Computed properties of La3SbSe2 (P-3m1)

This crystal was modelled from La3AsSe2 (P-3m1) by replacing As by Sb.

Method
r2SCAN: meta-GGA DFT (our DFT code), gave the structure
PBEsol: plane-wave DFT (our DFT code), relaxed for itself

Computing times, on virtual CPUs of a shared AMD EPYC server
Method | k-points | One run
r2SCAN (our DFT code) | 10×10×4 | 45 s on 1 CPU
PBEsol (our DFT code) | 10×10×4 | 30 s on 1 CPU
HSE06 (our DFT code) | 8×8×3 | 49 s on 4 CPUs
HSE12s (our DFT code) | 8×8×3 | 56 s on 4 CPUs
One run is the wall time to compute the 6-atom cell from scratch, at fixed geometry with those k-points, plus any analysis of its bands, orbitals and charges, which differs between methods.

The plasma energy is the unscreened one, from the bands' slopes on the Fermi surface, which was sampled on a fine grid of its own, and not on the k-mesh. It is not the plasmon's energy, which is shifted by transitions between bands. Among metals that have been measured, Drude fits to optical data mostly come within 10% of such values for simple and noble metals. They are up to about 40% lower for transition metals and their compounds, and lower still for strongly correlated ones. The mean over directions is a root mean square. The resistivity is only the part that phonons cause in a perfect, ordered crystal, by the Boltzmann equation with harmonic phonons and no thermal expansion. In tests, half of 74 compounds measured 1.1 to 2 times r2SCAN's value, or 1.2 to 2.1 times PBEsol's, in part from their defects. A quarter measured more, carbides often several times as much, and a few about a third less than was computed. The mean over directions is the inverse of the mean conductivity, and is near a polycrystal's value.

Properties
Property | r2SCAN | PBEsol
Formation energy (eV/atom) | −2.017 | −1.769
Volume per atom (Å³) | 30.68 | 29.32
Resistivity from phonons at 300 K (mean over directions), in μΩ cm | 35.0 | 30.7
Drude plasma energy (mean over directions), in eV | 3.40 | 3.32

It has no band gap in r2SCAN. It has none in HSE06 or HSE12s either. r2SCAN+D3(BJ) in the program GPAW has no result, as it didn't converge within the allowed steps.

Stability
At 0 K, r2SCAN finds no imaginary vibration in a supercell of 192 atoms.

Structure
data_La3SbSe2
_symmetry_space_group_name_H-M 'P-3m1'
_symmetry_Int_Tables_number 164
_cell_length_a 4.438
_cell_length_b 4.438
_cell_length_c 10.79
_cell_angle_alpha 90
_cell_angle_beta 90
_cell_angle_gamma 120
loop_
_atom_site_label
_atom_site_fract_x
_atom_site_fract_y
_atom_site_fract_z
Sb1 0 0 0.5
Se1 0.6667 0.3333 0.159
La1 0 0 0
La2 0.3333 0.6667 0.322